Relaxed structures: NaLi2InF6

One point defect at a time was put into NaLi2InF6: Li vacancy (site 2 of 2); Li-on-Na antisite. The perfect cell has 40 atoms. Its lattice was held, and the atoms relaxed.

NaLi2InF6 (R3), relaxed in r2SCAN:
{"group": "R3", "cell": {"a": 5.289, "c": 14.34}, "sites": [["F", "9b", 0.0051, 0.3522, 0.5581], ["F", "9b", 0.0169, 0.624, 0.0629], ["In", "3a", 0, 0, 0.4934], ["Li", "3a", 0, 0, 0.2857], ["Li", "3a", 0, 0, 0.7849], ["Na", "3a", 0, 0, 0.0003]]}

NaLi2InF6 (R3), relaxed in PBEsol:
{"group": "R3", "cell": {"a": 5.319, "c": 14.455}, "sites": [["F", "9b", 0.0159, 0.3379, 0.775], ["F", "9b", 0.0601, 0.7094, 0.2699], ["In", "3a", 0, 0, 0.5071], ["Li", "3a", 0, 0, 0.2161], ["Li", "3a", 0, 0, 0.7154], ["Na", "3a", 0, 0, 0.9994]]}

NaLi2InF6 (R3), relaxed in r2SCAN+D3(BJ):
{"group": "R3", "cell": {"a": 5.26, "c": 14.193}, "sites": [["F", "9b", 0.0057, 0.356, 0.5576], ["F", "9b", 0.0161, 0.6218, 0.062], ["In", "3a", 0, 0, 0.494], ["Li", "3a", 0, 0, 0.2868], ["Li", "3a", 0, 0, 0.7865], ["Na", "3a", 0, 0, 0.0013]]}

A neutral Li vacancy (site 2 of 2) in NaLi2InF6 (R3), 40-atom cell, spin-polarized, relaxed in r2SCAN:
{"group": "R3", "cell": {"a": 10.578, "c": 14.34}, "sites": [["F", "9b", 0.0006, 0.8288, 0.5587], ["F", "9b", 0.0026, 0.3301, 0.5634], ["F", "9b", 0.0187, 0.8238, 0.217], ["F", "9b", 0.0231, 0.1726, 0.7303], ["F", "9b", 0.033, 0.684, 0.7236], ["F", "9b", 0.1461, 0.4722, 0.7319], ["F", "9b", 0.1621, 0.1534, 0.89], ["F", "9b", 0.1712, 0.0271, 0.4043], ["In", "3a", 0, 0, 0.4877], ["In", "9b", 0.0041, 0.4998, 0.493], ["Li", "3a", 0, 0, 0.786], ["Li", "9b", 0.0088, 0.5136, 0.7862], ["Li", "9b", 0.1632, 0.8297, 0.6192], ["Na", "3a", 0, 0, 0.0008], ["Na", "9b", 0.0076, 0.501, 0.9991]]}

A neutral Li vacancy (site 2 of 2) in NaLi2InF6 (R3), 40-atom cell, spin-polarized, relaxed in PBEsol:
{"group": "R3", "cell": {"a": 10.638, "c": 14.455}, "sites": [["F", "9b", 0.0005, 0.3374, 0.2308], ["F", "9b", 0.0015, 0.8299, 0.5601], ["F", "9b", 0.0178, 0.8211, 0.2158], ["F", "9b", 0.0215, 0.172, 0.7311], ["F", "9b", 0.0339, 0.6854, 0.7226], ["F", "9b", 0.1455, 0.4719, 0.7324], ["F", "9b", 0.1614, 0.1539, 0.8897], ["F", "9b", 0.171, 0.0274, 0.4066], ["In", "3a", 0, 0, 0.4899], ["In", "9b", 0.0048, 0.5001, 0.4918], ["Li", "3a", 0, 0, 0.7857], ["Li", "9b", 0.0095, 0.5157, 0.7851], ["Li", "9b", 0.1623, 0.828, 0.6176], ["Na", "3a", 0, 0, 0.0012], ["Na", "9b", 0.0097, 0.5017, 0.9991]]}

A neutral Li vacancy (site 2 of 2) in NaLi2InF6 (R3), 40-atom cell, spin-polarized, relaxed in r2SCAN+D3(BJ):
{"group": "R3", "cell": {"a": 10.52, "c": 14.193}, "sites": [["F", "9b", 0.0006, 0.3262, 0.5614], ["F", "9b", 0.0192, 0.8278, 0.2188], ["F", "9b", 0.0264, 0.1735, 0.7291], ["F", "9b", 0.0324, 0.6807, 0.7244], ["F", "9b", 0.146, 0.4714, 0.7306], ["F", "9b", 0.1607, 0.6671, 0.224], ["F", "9b", 0.1629, 0.1525, 0.8898], ["F", "9b", 0.1714, 0.027, 0.4019], ["In", "3a", 0, 0, 0.4863], ["In", "9b", 0.0028, 0.4999, 0.4942], ["Li", "3a", 0, 0, 0.7866], ["Li", "9b", 0.0006, 0.5024, 0.2869], ["Li", "9b", 0.0079, 0.5101, 0.7887], ["Na", "3a", 0, 0, 0.0012], ["Na", "9b", 0.0052, 0.5007, 0.0004]]}

A neutral Li-on-Na antisite in NaLi2InF6 (R3), 40-atom cell, relaxed in r2SCAN:
{"group": "R3", "cell": {"a": 10.578, "c": 14.34}, "sites": [["F", "9b", 0.0005, 0.8444, 0.8958], ["F", "9b", 0.0024, 0.8271, 0.5597], ["F", "9b", 0.0097, 0.3379, 0.2225], ["F", "9b", 0.0109, 0.841, 0.2257], ["F", "9b", 0.0247, 0.6726, 0.7315], ["F", "9b", 0.0293, 0.1773, 0.7317], ["F", "9b", 0.1592, 0.0213, 0.3967], ["F", "9b", 0.1618, 0.4822, 0.7271], ["In", "3a", 0, 0, 0.4938], ["In", "9b", 0.166, 0.83, 0.8261], ["Li", "3a", 0, 0, 0.2859], ["Li", "3a", 0, 0, 0.7899], ["Li", "3a", 0, 0, 0.9978], ["Li", "9b", 0.0048, 0.4994, 0.7809], ["Li", "9b", 0.1691, 0.3405, 0.6172], ["Na", "9b", 0.1672, 0.3348, 0.3323]]}

A neutral Li-on-Na antisite in NaLi2InF6 (R3), 40-atom cell, relaxed in PBEsol:
{"group": "R3", "cell": {"a": 10.638, "c": 14.455}, "sites": [["F", "9b", 0.0018, 0.8445, 0.8961], ["F", "9b", 0.0039, 0.8294, 0.5604], ["F", "9b", 0.0087, 0.3362, 0.2223], ["F", "9b", 0.0091, 0.8397, 0.2261], ["F", "9b", 0.0243, 0.6722, 0.7325], ["F", "9b", 0.0292, 0.1774, 0.7326], ["F", "9b", 0.1588, 0.021, 0.3975], ["F", "9b", 0.1623, 0.4817, 0.727], ["In", "3a", 0, 0, 0.4937], ["In", "9b", 0.1657, 0.8298, 0.8256], ["Li", "3a", 0, 0, 0.2852], ["Li", "3a", 0, 0, 0.7897], ["Li", "3a", 0, 0, 0.9988], ["Li", "9b", 0.0051, 0.4988, 0.7793], ["Li", "9b", 0.1687, 0.3412, 0.6156], ["Na", "9b", 0.1673, 0.8323, 0.3324]]}

A neutral Li-on-Na antisite in NaLi2InF6 (R3), 40-atom cell, relaxed in r2SCAN+D3(BJ):
{"group": "R3", "cell": {"a": 10.52, "c": 14.193}, "sites": [["F", "9b", 0.0013, 0.8248, 0.5588], ["F", "9b", 0.0112, 0.34, 0.2223], ["F", "9b", 0.0131, 0.8425, 0.2253], ["F", "9b", 0.0256, 0.6728, 0.7303], ["F", "9b", 0.0303, 0.1772, 0.7305], ["F", "9b", 0.1553, 0.1546, 0.8955], ["F", "9b", 0.1598, 0.0226, 0.3955], ["F", "9b", 0.1613, 0.4827, 0.7267], ["In", "3a", 0, 0, 0.4941], ["In", "9b", 0.1663, 0.8301, 0.8268], ["Li", "3a", 0, 0, 0.2868], ["Li", "3a", 0, 0, 0.7909], ["Li", "3a", 0, 0, 0.9982], ["Li", "9b", 0.0047, 0.5, 0.7829], ["Li", "9b", 0.1698, 0.3402, 0.6187], ["Na", "9b", 0.1669, 0.3347, 0.3332]]}
